Eu3ReB7 (Cmcm)

The starting structure is that of Er3ReB7 (Cmcm), with Er replaced by Eu.

VASP relaxed the atoms and the lattice in PBE+U, with PBE PAW potentials (B, Eu, Re), a 520 eV cutoff, Gaussian smearing of 0.1 eV, U = 6 eV on Eu f and 7×7×3 k-points along the computed cell's own vectors. The spins are collinear and spin–orbit coupling is left out, so no moment has an orbital part. An atom's moment is the part within a sphere round it, so the atoms' moments needn't add up to the cell's. In a test, a search of spin orders like the one below ended with antiparallel spins for three in four known antiferromagnets, and with parallel ones for seven in eight ferromagnets.

Computing times, on virtual CPUs of a shared Intel Xeon server
Method | k-points | Work | Runs | Total CPU time
PBE+U (VASP) | 7×7×3 | 1 cell of 22 atoms, relaxed | 5 | 47 h
A total includes any relaxation, mostly from another method's geometry, and further runs for band edges, spin states, other properties or references, whose cells and meshes can differ.

A machine-learned potential finds that the relaxed structure, once disturbed, distorts and gains about 37 meV per atom or more. The PBE+U formation energy is against the pure elements, each relaxed by the same method, and has no fitted corrections. In a test on known compounds, such values lay typically 0.05 eV per atom from measured enthalpies, and over 0.18 in one case of ten. It doesn't show whether the crystal is stable against other compounds.

The crystal is orthorhombic, Cmcm (No. 63), with a = 3.508 Å, b = 16.664 Å, c = 9.692 Å. These and the sites are of the conventional cell, and the computed one has 22 atoms.

Element | Site | Position | Spin moment in PBE+U (μB)
B | 8f | 0, 0.2729, 0.0304 | −0.02
B | 8f | 0, 0.3662, 0.1495 | −0.02
B | 8f | 0, 0.4740, 0.0952 | −0.02
B | 4c | 0, 0.5263, 1/4 | −0.01
Eu | 8f | 0, 0.1048, 0.0655 | 6.62
Eu | 4c | 0, 0.2450, 3/4 | 6.65
Re | 4c | 0, 0.0548, 3/4 | −0.38

Property | Method and value
Net spin moment of the 22-atom cell | PBE+U gives 41.14 μB
Formation energy | PBE+U gives −0.097 eV/atom
Volume | PBE+U gives 12.88 Å³ per atom

In PBE+U the state given has antiparallel spins that don't cancel, and no gap or one of under 0.1 eV. Its spins started with sizes of 7 μB on Eu. The crystal was first relaxed from a start with parallel spins, and one other pattern of signs was then tried at that geometry. The first state is the one given. The other had antiparallel spins that cancel, and lay 12 meV per atom of Eu above it. An order that wasn't tried may lie lower. The relaxation kept the symmetry of the atoms and their starting spins. Any distortions of under 0.02 Å were then averaged out.